Relaxed structures: Pb8S4Se3Te

One point defect at a time was put into Pb8S4Se3Te: Se-on-S antisite (site 2 of 2); Te-on-Pb antisite (site 1 of 4). The perfect cell has 32 atoms. Its lattice was held, and the atoms relaxed.

Pb8S4Se3Te (P-1), relaxed in HSE06 (our DFT code):
{"group": "P-1", "cell": {"a": 4.321, "b": 7.482, "c": 14.995, "alpha": 99.62, "beta": 90.0, "gamma": 106.78}, "sites": [["Pb", "2i", 0.1294, 0.2585, 0.6866], ["Pb", "2i", 0.1308, 0.2619, 0.1947], ["Pb", "2i", 0.3632, 0.727, 0.0683], ["Pb", "2i", 0.3701, 0.7404, 0.5596], ["S", "2i", 0.2511, 0.5022, 0.3799], ["S", "2i", 0.2539, 0.5077, 0.8698], ["Se", "1b", 0, 0, 0.5], ["Se", "2i", 0.4959, 0.992, 0.2499], ["Te", "1a", 0, 0, 0]]}

Pb8S4Se3Te (P-1), relaxed in PBEsol (our DFT code):
{"group": "P-1", "cell": {"a": 4.274, "b": 7.395, "c": 14.816, "alpha": 99.6, "beta": 90.0, "gamma": 106.8}, "sites": [["Pb", "2i", 0.1301, 0.2607, 0.1954], ["Pb", "2i", 0.1307, 0.2608, 0.6865], ["Pb", "2i", 0.3617, 0.7242, 0.0668], ["Pb", "2i", 0.3707, 0.7415, 0.5609], ["S", "2i", 0.2511, 0.5022, 0.3795], ["S", "2i", 0.2551, 0.5098, 0.8707], ["Se", "1b", 0, 0, 0.5], ["Se", "2i", 0.4959, 0.9922, 0.2502], ["Te", "1a", 0, 0, 0]]}

Pb8S4Se3Te (P-1), relaxed in optB88-vdW (CP2K):
{"group": "P-1", "cell": {"a": 4.402, "b": 7.619, "c": 15.264, "alpha": 99.61, "beta": 90.0, "gamma": 106.79}, "sites": [["Pb", "2i", 0.1293, 0.259, 0.6865], ["Pb", "2i", 0.1307, 0.261, 0.1949], ["Pb", "2i", 0.3635, 0.7264, 0.0673], ["Pb", "2i", 0.3706, 0.7411, 0.5603], ["S", "2i", 0.251, 0.5021, 0.3796], ["S", "2i", 0.2542, 0.5087, 0.8705], ["Se", "1b", 0, 0, 0.5], ["Se", "2i", 0.4964, 0.9923, 0.2502], ["Te", "1a", 0, 0, 0]]}

A neutral Se-on-S antisite (site 2 of 2) in Pb8S4Se3Te (P-1), 32-atom cell, relaxed in HSE06 (our DFT code):
32
Lattice="-7.1629 2.1603 0.0028 0 8.6412 0 -4.5519 -2.1603 -14.7634" pbc="T T T"
Te -4.543 6.479 -14.727
Pb -6.696 0.004 -13.773
Pb -6.689 4.319 -13.752
S -8.528 2.162 -12.845
S -8.527 6.482 -12.83
Pb -10.35 4.327 -11.897
Pb -10.34 8.634 -11.877
Se -5.266 0.005 -11.095
Se -5.252 4.318 -11.071
Pb -7.223 6.479 -10.156
Pb -7.22 2.163 -10.135
S -9.092 4.326 -9.167
S -9.09 8.635 -9.154
Pb -3.863 0.005 -8.336
Pb -3.828 4.315 -8.267
Se -5.847 2.16 -7.387
Se -5.813 6.481 -7.394
Pb -7.845 4.356 -6.521
Pb -7.837 8.606 -6.519
Se -2.602 0.002 -5.596
S -2.601 4.319 -5.605
Pb -4.531 2.19 -4.613
Pb -4.52 6.448 -4.606
Se -6.495 4.322 -3.668
Se -6.457 8.64 -3.68
Pb -1.384 4.32 -2.876
Pb -1.357 -0.003 -2.816
S -3.197 2.165 -1.91
S -3.201 6.477 -1.9
Pb -5.035 4.322 -0.982
Pb -5.037 8.637 -1.016
Te -0.008 4.324 0.001

A neutral Se-on-S antisite (site 2 of 2) in Pb8S4Se3Te (P-1), 32-atom cell, relaxed in PBEsol (our DFT code):
32
Lattice="-7.0798 2.137 0.0017 0 8.548 0 -4.5012 -2.137 -14.5886" pbc="T T T"
Te -4.494 6.409 -14.552
Pb -6.639 0.004 -13.629
Pb -6.631 4.273 -13.606
S -8.445 2.139 -12.704
S -8.444 6.412 -12.698
Pb -10.24 4.279 -11.747
Pb -10.23 8.543 -11.722
Se -5.208 0.005 -10.967
Se -5.192 4.273 -10.936
Pb -7.152 2.138 -10.015
Pb -7.151 6.411 -10.031
S -8.986 4.279 -9.064
S -8.984 8.544 -9.05
Pb -3.815 0.006 -8.254
Pb -3.785 4.265 -8.187
Se -5.78 2.138 -7.3
Se -5.743 6.411 -7.312
Pb -7.745 4.31 -6.427
Pb -7.736 8.511 -6.421
Se -2.574 0.002 -5.533
S -2.573 4.274 -5.536
Pb -4.465 2.17 -4.557
Pb -4.455 6.374 -4.55
Se -6.424 4.275 -3.629
Se -6.386 8.546 -3.643
Pb -1.335 -0.008 -2.789
Pb -1.362 4.278 -2.849
S -3.151 2.141 -1.881
S -3.153 6.408 -1.868
Pb -4.966 4.273 -0.956
Pb -4.964 8.545 -0.978
Te -0.009 4.278 -0.001

A neutral Se-on-S antisite (site 2 of 2) in Pb8S4Se3Te (P-1), 32-atom cell, relaxed in r2SCAN (our DFT code):
32
Lattice="-7.1669 2.1638 0.0031 0 8.6552 0 -4.5537 -2.1638 -14.7801" pbc="T T T"
Te -4.545 6.489 -14.745
Pb -6.704 0.004 -13.791
Pb -6.697 4.326 -13.77
S -8.536 2.166 -12.859
S -8.536 6.492 -12.845
Pb -10.36 4.334 -11.906
Pb -10.35 8.649 -11.885
Se -5.272 0.005 -11.106
Se -5.257 4.325 -11.08
Pb -7.229 6.49 -10.164
Pb -7.227 2.166 -10.144
S -9.097 4.333 -9.176
S -9.095 8.65 -9.164
Pb -3.864 0.005 -8.349
Pb -3.831 4.322 -8.28
Se -5.85 2.164 -7.396
Se -5.816 6.492 -7.403
Pb -7.846 4.363 -6.524
Pb -7.837 8.62 -6.52
Se -2.602 0.002 -5.605
S -2.601 4.327 -5.613
Pb -4.53 2.194 -4.619
Pb -4.518 6.458 -4.613
Se -6.495 4.329 -3.675
Se -6.458 8.653 -3.687
Pb -1.381 4.328 -2.883
Pb -1.354 -0.004 -2.824
S -3.196 2.168 -1.915
S -3.199 6.488 -1.904
Pb -5.033 4.329 -0.98
Pb -5.035 8.651 -1.012
Te -0.008 4.331 0

A neutral Se-on-S antisite (site 2 of 2) in Pb8S4Se3Te (P-1), 32-atom cell, relaxed in optB88-vdW (CP2K):
32
Lattice="-7.2944 2.201 0.0019 0 8.804 0 -4.6373 -2.201 -15.0286" pbc="T T T"
Te -4.628 6.601 -14.992
Pb -6.822 0.004 -14.034
Pb -6.816 4.4 -14.013
S -8.691 2.203 -13.083
S -8.691 6.604 -13.074
Pb -10.549 4.408 -12.111
Pb -10.539 8.798 -12.089
Se -5.363 0.005 -11.291
Se -5.348 4.4 -11.265
Pb -7.358 2.203 -10.318
Pb -7.359 6.601 -10.337
S -9.26 4.407 -9.335
S -9.258 8.799 -9.323
Pb -3.935 0.005 -8.491
Pb -3.904 4.395 -8.425
Se -5.955 2.202 -7.518
Se -5.921 6.603 -7.527
Pb -7.987 4.437 -6.631
Pb -7.978 8.768 -6.627
Se -2.65 0.002 -5.694
S -2.649 4.402 -5.701
Pb -4.612 2.231 -4.698
Pb -4.601 6.569 -4.692
Se -6.578 8.802 -3.75
Se -6.614 4.404 -3.737
Pb -1.377 -0.006 -2.87
Pb -1.404 4.403 -2.93
S -3.25 2.205 -1.935
S -3.252 6.6 -1.925
Pb -5.128 4.403 -0.992
Pb -5.128 8.8 -1.02
Te -0.008 4.406 0.001

A neutral Te-on-Pb antisite (site 1 of 4) in Pb8S4Se3Te (P-1), 32-atom cell, relaxed in HSE06 (our DFT code):
32
Lattice="-7.1629 2.1603 0.0028 0 8.6412 0 -4.5519 -2.1603 -14.7634" pbc="T T T"
Pb -6.842 4.199 -13.762
Pb -6.734 -0.041 -13.651
S -8.578 6.405 -12.928
S -8.597 2.003 -12.802
Pb -10.393 4.354 -11.821
Pb -10.369 8.66 -11.807
Se -5.268 -0.031 -11.128
Se -5.274 4.253 -11.061
Pb -7.243 2.216 -10.119
Pb -7.201 6.494 -10.051
S -9.152 8.604 -9.302
S -9.061 4.372 -9.214
Pb -3.836 4.411 -8.252
Pb -3.805 0.088 -8.203
Se -5.821 2.183 -7.403
Se -5.776 6.597 -7.399
Pb -7.836 4.41 -6.449
Pb -7.805 8.742 -6.382
S -2.492 0.201 -5.709
S -2.556 4.39 -5.625
Pb -4.472 2.231 -4.693
Pb -4.374 6.581 -4.52
Se -6.234 4.584 -3.843
Se -6.489 8.742 -3.728
Pb -1.278 4.352 -2.905
Te -1.434 0.144 -2.716
S -2.985 1.962 -2.045
S -3.401 6.139 -1.677
Pb -5.174 4.234 -1.034
Pb -4.987 8.486 -0.972
Te -0.278 8.412 -0.185
Te -7.138 6.361 -0.022

A neutral Te-on-Pb antisite (site 1 of 4) in Pb8S4Se3Te (P-1), 32-atom cell, relaxed in PBEsol (our DFT code):
32
Lattice="-7.0798 2.137 0.0017 0 8.548 0 -4.5012 -2.137 -14.5886" pbc="T T T"
Pb -6.626 -0.052 -13.568
Pb -6.702 4.157 -13.631
S -8.49 2.034 -12.675
S -8.472 6.368 -12.744
Pb -10.239 4.263 -11.703
Pb -10.26 8.52 -11.75
Se -5.185 -0.013 -10.918
Se -5.206 4.245 -10.926
Pb -7.17 2.154 -10.015
Pb -7.135 6.4 -9.98
S -9.052 8.558 -9.167
S -8.982 4.316 -9.052
Pb -3.781 0.048 -8.151
Pb -3.804 4.322 -8.188
Se -5.771 2.183 -7.309
Se -5.741 6.515 -7.292
Pb -7.721 4.346 -6.358
Pb -7.757 8.612 -6.39
S -2.429 0.167 -5.494
S -2.569 4.392 -5.523
Pb -4.438 2.221 -4.585
Pb -4.322 6.482 -4.491
Se -6.188 4.492 -3.745
Se -6.527 8.73 -3.644
Te -1.392 0.06 -2.856
Pb -1.317 4.286 -2.841
S -3.013 1.965 -1.963
S -3.307 6.126 -1.702
Pb -5.024 4.149 -0.988
Pb -4.915 8.446 -0.97
Te -0.215 8.38 -0.183
Te -7.045 6.307 0.001

A neutral Te-on-Pb antisite (site 1 of 4) in Pb8S4Se3Te (P-1), 32-atom cell, relaxed in r2SCAN (our DFT code):
32
Lattice="-7.1669 2.1638 0.0031 0 8.6552 0 -4.5537 -2.1638 -14.7801" pbc="T T T"
Pb -6.842 4.198 -13.773
Pb -6.74 -0.042 -13.675
S -8.588 6.418 -12.943
S -8.609 2.004 -12.828
Pb -10.398 4.358 -11.832
Pb -10.383 8.667 -11.828
Se -5.274 -0.028 -11.136
Se -5.277 4.262 -11.072
Pb -7.251 2.216 -10.126
Pb -7.203 6.508 -10.06
S -9.157 8.626 -9.309
S -9.07 4.382 -9.218
Pb -3.84 4.417 -8.26
Pb -3.807 0.091 -8.218
Se -5.828 2.196 -7.417
Se -5.781 6.614 -7.409
Pb -7.826 4.423 -6.452
Pb -7.814 8.754 -6.399
S -2.487 0.207 -5.714
S -2.563 4.415 -5.628
Pb -4.482 2.236 -4.685
Pb -4.346 6.59 -4.511
Se -6.227 4.598 -3.853
Se -6.51 8.773 -3.731
Pb -1.288 4.351 -2.9
Te -1.426 0.128 -2.746
S -3 1.972 -2.051
S -3.395 6.134 -1.679
Pb -5.17 4.215 -1.031
Pb -4.986 8.505 -0.97
Te -0.271 8.42 -0.176
Te -7.139 6.364 -0.022

A neutral Te-on-Pb antisite (site 1 of 4) in Pb8S4Se3Te (P-1), 32-atom cell, relaxed in optB88-vdW (CP2K):
32
Lattice="-7.2944 2.201 0.0019 0 8.804 0 -4.6373 -2.201 -15.0286" pbc="T T T"
Pb -6.913 4.293 -14.015
Pb -6.826 -0.037 -13.945
S -8.75 6.552 -13.183
S -8.764 2.063 -13.072
Pb -10.563 4.424 -12.041
Pb -10.55 8.818 -12.048
Se -5.361 -0.013 -11.308
Se -5.371 4.359 -11.267
Pb -7.36 2.248 -10.295
Pb -7.32 6.616 -10.236
S -9.33 8.803 -9.469
S -9.25 4.464 -9.37
Pb -3.879 0.071 -8.367
Pb -3.908 4.465 -8.405
Se -5.947 2.251 -7.549
Se -5.907 6.729 -7.541
Pb -7.945 4.46 -6.543
Pb -7.973 8.879 -6.541
S -2.527 0.198 -5.775
S -2.644 4.526 -5.707
Pb -4.57 2.255 -4.706
Pb -4.417 6.635 -4.595
Se -6.352 4.649 -3.898
Se -6.739 8.99 -3.779
Te -1.408 0.049 -2.878
Pb -1.346 4.383 -2.901
S -3.113 2.019 -2.06
S -3.438 6.257 -1.723
Pb -5.206 4.29 -0.988
Pb -5.061 8.688 -0.968
Te -0.261 8.592 -0.204
Te -7.27 6.491 -0.019
